Crystal record: Ca2La2InSnGe4 (P2/m)

Ca2La2InSnGe4 was built from La2SnGe2 (P4/mbm) by replacing 50% of the Sn by Pb in an ordered pattern, then replacing Pb by In, then replacing 50% of the La by Ca in an ordered pattern.

How was it computed?
VASP relaxed the cell in r2SCAN, with PBE PAW potentials (Ca_sv, Ge_d, In_d, Sn_d, La), a 500 eV cutoff, Gaussian smearing of 0.1 eV. That geometry also served for the hybrid HSE06 (VASP). A copy was also relaxed with PBEsol (VASP).

Computing times, on virtual CPUs of a shared Intel Xeon server
Method | k-points | One run
r2SCAN (VASP) | 4×4×7 | not given
r2SCAN (GPAW) | 4×4×7 | 20 min on 8 CPUs
PBEsol (VASP) | 4×4×7 | not given
MS2 (VASP) | 4×4×7 | not given
HSE06 (VASP) | 4×4×8 | not given
One run is the wall time to compute the 10-atom cell from scratch, at fixed geometry with those k-points, plus any analysis of its bands, orbitals and charges, which differs between methods. HSE06 (VASP) takes its exact exchange from every second k-point along each axis.

HSE06 tends to make a metal's bands too wide and its moments too large, so a GGA is often nearer to measurement. The density of states is a broadened average over interpolated bands, and can be 20% or more from the value at the Fermi level itself.

Where are the atoms?
data_Ca2La2InSnGe4
_symmetry_space_group_name_H-M 'P2/m'
_symmetry_Int_Tables_number 10
_cell_length_a 7.486
_cell_length_b 4.458
_cell_length_c 7.641
_cell_angle_alpha 90
_cell_angle_beta 92.27
_cell_angle_gamma 90
loop_
_atom_site_label
_atom_site_fract_x
_atom_site_fract_y
_atom_site_fract_z
Ge1 0.1173 0.5 0.6214
Ge2 0.384 0.5 0.1149
In1 0 0.5 0
Sn1 0.5 0.5 0.5
Ca1 0.6788 0 0.1731
La1 0.1857 0 0.324

What is known of its stability?
At 0 K, the machine-learned potential SevenNet-l3i5 finds no imaginary vibration in a supercell of 20 atoms. Its r2SCAN energy of mixing from La4InSnGe4 and Ca4InSnGe4 in the P4/m structure is −19 meV/atom.

What does the calculation predict?
Property | Method and value
Formation energy (eV/atom) | r2SCAN gives −0.770, PBEsol gives −0.732
Volume per atom (Å³) | r2SCAN gives 25.48, PBEsol gives 24.55
Density of states within 0.4 eV of E_F (states/eV per atom) | r2SCAN gives 0.35, HSE06 gives 0.28, PBEsol gives 0.39

It has no band gap in r2SCAN. It has none in HSE06 either. MS-B86bl in the program VASP has no result, as it failed a test of convergence.